Relaxed structures: In7NAs6

Biaxial strain was applied to In7NAs6 in the (0001) plane. Positive strain is tensile. Indices refer to the conventional cell of the ordered crystal (R3m). The atoms and the rest of the lattice relaxed, so that the only stress is the imposed one.

In7NAs6 (R3m), -1.6% biaxial strain in the (0001) plane, relaxed in r2SCAN (VASP):
{"group": "R3m", "cell": {"a": 4.151, "c": 73.089}, "sites": [["As", "3a", 0, 0, 0.1441], ["As", "3a", 0, 0, 0.428], ["As", "3a", 0, 0, 0.5762], ["As", "3a", 0, 0, 0.7119], ["As", "3a", 0, 0, 0.8602], ["As", "3a", 0, 0, 0.9959], ["In", "3a", 0, 0, 0.0317], ["In", "3a", 0, 0, 0.1801], ["In", "3a", 0, 0, 0.3156], ["In", "3a", 0, 0, 0.464], ["In", "3a", 0, 0, 0.6123], ["In", "3a", 0, 0, 0.7479], ["In", "3a", 0, 0, 0.8962], ["N", "3a", 0, 0, 0.2859]]}

In7NAs6 (R3m), -1.6% biaxial strain in the (0001) plane, relaxed in PBEsol (VASP):
{"group": "R3m", "cell": {"a": 4.137, "c": 72.966}, "sites": [["As", "3a", 0, 0, 0.0041], ["As", "3a", 0, 0, 0.1397], ["As", "3a", 0, 0, 0.288], ["As", "3a", 0, 0, 0.4238], ["As", "3a", 0, 0, 0.5719], ["As", "3a", 0, 0, 0.8558], ["In", "3a", 0, 0, 0.1037], ["In", "3a", 0, 0, 0.2522], ["In", "3a", 0, 0, 0.3876], ["In", "3a", 0, 0, 0.536], ["In", "3a", 0, 0, 0.6846], ["In", "3a", 0, 0, 0.8199], ["In", "3a", 0, 0, 0.9684], ["N", "3a", 0, 0, 0.7142]]}

In7NAs6 (R3m), -0.8% biaxial strain in the (0001) plane, relaxed in r2SCAN (VASP):
{"group": "R3m", "cell": {"a": 4.185, "c": 72.738}, "sites": [["As", "3a", 0, 0, 0.0042], ["As", "3a", 0, 0, 0.1399], ["As", "3a", 0, 0, 0.2881], ["As", "3a", 0, 0, 0.424], ["As", "3a", 0, 0, 0.5721], ["As", "3a", 0, 0, 0.856], ["In", "3a", 0, 0, 0.1037], ["In", "3a", 0, 0, 0.252], ["In", "3a", 0, 0, 0.3877], ["In", "3a", 0, 0, 0.5359], ["In", "3a", 0, 0, 0.6843], ["In", "3a", 0, 0, 0.8198], ["In", "3a", 0, 0, 0.9681], ["N", "3a", 0, 0, 0.7141]]}

In7NAs6 (R3m), -0.8% biaxial strain in the (0001) plane, relaxed in PBEsol (VASP):
{"group": "R3m", "cell": {"a": 4.17, "c": 72.584}, "sites": [["As", "3a", 0, 0, 0.1441], ["As", "3a", 0, 0, 0.428], ["As", "3a", 0, 0, 0.5761], ["As", "3a", 0, 0, 0.7119], ["As", "3a", 0, 0, 0.8601], ["As", "3a", 0, 0, 0.9958], ["In", "3a", 0, 0, 0.0318], ["In", "3a", 0, 0, 0.1802], ["In", "3a", 0, 0, 0.3155], ["In", "3a", 0, 0, 0.4641], ["In", "3a", 0, 0, 0.6125], ["In", "3a", 0, 0, 0.748], ["In", "3a", 0, 0, 0.8964], ["N", "3a", 0, 0, 0.2857]]}

In7NAs6 (R3m), +0.8% biaxial strain in the (0001) plane, relaxed in r2SCAN (VASP):
{"group": "R3m", "cell": {"a": 4.252, "c": 72.037}, "sites": [["As", "3a", 0, 0, 0.0044], ["As", "3a", 0, 0, 0.1402], ["As", "3a", 0, 0, 0.2884], ["As", "3a", 0, 0, 0.4243], ["As", "3a", 0, 0, 0.5723], ["As", "3a", 0, 0, 0.8562], ["In", "3a", 0, 0, 0.1035], ["In", "3a", 0, 0, 0.2518], ["In", "3a", 0, 0, 0.3876], ["In", "3a", 0, 0, 0.5357], ["In", "3a", 0, 0, 0.6841], ["In", "3a", 0, 0, 0.8196], ["In", "3a", 0, 0, 0.9679], ["N", "3a", 0, 0, 0.7142]]}

In7NAs6 (R3m), +0.8% biaxial strain in the (0001) plane, relaxed in PBEsol (VASP):
{"group": "R3m", "cell": {"a": 4.238, "c": 71.825}, "sites": [["As", "3a", 0, 0, 0.1438], ["As", "3a", 0, 0, 0.4277], ["As", "3a", 0, 0, 0.5758], ["As", "3a", 0, 0, 0.7116], ["As", "3a", 0, 0, 0.8599], ["As", "3a", 0, 0, 0.9956], ["In", "3a", 0, 0, 0.032], ["In", "3a", 0, 0, 0.1804], ["In", "3a", 0, 0, 0.3158], ["In", "3a", 0, 0, 0.4643], ["In", "3a", 0, 0, 0.6126], ["In", "3a", 0, 0, 0.7482], ["In", "3a", 0, 0, 0.8966], ["N", "3a", 0, 0, 0.2857]]}

In7NAs6 (R3m), +1.6% biaxial strain in the (0001) plane, relaxed in r2SCAN (VASP):
{"group": "R3m", "cell": {"a": 4.286, "c": 71.693}, "sites": [["As", "3a", 0, 0, 0.1437], ["As", "3a", 0, 0, 0.4276], ["As", "3a", 0, 0, 0.5756], ["As", "3a", 0, 0, 0.7115], ["As", "3a", 0, 0, 0.8597], ["As", "3a", 0, 0, 0.9955], ["In", "3a", 0, 0, 0.0322], ["In", "3a", 0, 0, 0.1805], ["In", "3a", 0, 0, 0.316], ["In", "3a", 0, 0, 0.4644], ["In", "3a", 0, 0, 0.6125], ["In", "3a", 0, 0, 0.7483], ["In", "3a", 0, 0, 0.8966], ["N", "3a", 0, 0, 0.2858]]}

In7NAs6 (R3m), +1.6% biaxial strain in the (0001) plane, relaxed in PBEsol (VASP):
{"group": "R3m", "cell": {"a": 4.271, "c": 71.475}, "sites": [["As", "3a", 0, 0, 0.0045], ["As", "3a", 0, 0, 0.1402], ["As", "3a", 0, 0, 0.2885], ["As", "3a", 0, 0, 0.4244], ["As", "3a", 0, 0, 0.5724], ["As", "3a", 0, 0, 0.8563], ["In", "3a", 0, 0, 0.1033], ["In", "3a", 0, 0, 0.2517], ["In", "3a", 0, 0, 0.3874], ["In", "3a", 0, 0, 0.5356], ["In", "3a", 0, 0, 0.6841], ["In", "3a", 0, 0, 0.8195], ["In", "3a", 0, 0, 0.9679], ["N", "3a", 0, 0, 0.7143]]}

In7NAs6 (R3m), +1.6% biaxial strain in the (0001) plane, other dimensions held, relaxed in r2SCAN (VASP):
{"group": "R3m", "cell": {"a": 4.286, "c": 72.391}, "sites": [["As", "3a", 0, 0, 0.1437], ["As", "3a", 0, 0, 0.4277], ["As", "3a", 0, 0, 0.5757], ["As", "3a", 0, 0, 0.7116], ["As", "3a", 0, 0, 0.8598], ["As", "3a", 0, 0, 0.9956], ["In", "3a", 0, 0, 0.0321], ["In", "3a", 0, 0, 0.1804], ["In", "3a", 0, 0, 0.316], ["In", "3a", 0, 0, 0.4643], ["In", "3a", 0, 0, 0.6124], ["In", "3a", 0, 0, 0.7482], ["In", "3a", 0, 0, 0.8965], ["N", "3a", 0, 0, 0.286]]}

In7NAs6 (R3m), +1.6% biaxial strain in the (0001) plane, other dimensions held, relaxed in PBEsol (VASP):
{"group": "R3m", "cell": {"a": 4.271, "c": 72.197}, "sites": [["As", "3a", 0, 0, 0.0044], ["As", "3a", 0, 0, 0.1402], ["As", "3a", 0, 0, 0.2884], ["As", "3a", 0, 0, 0.4243], ["As", "3a", 0, 0, 0.5723], ["As", "3a", 0, 0, 0.8562], ["In", "3a", 0, 0, 0.1035], ["In", "3a", 0, 0, 0.2518], ["In", "3a", 0, 0, 0.3875], ["In", "3a", 0, 0, 0.5357], ["In", "3a", 0, 0, 0.6842], ["In", "3a", 0, 0, 0.8196], ["In", "3a", 0, 0, 0.9679], ["N", "3a", 0, 0, 0.7141]]}
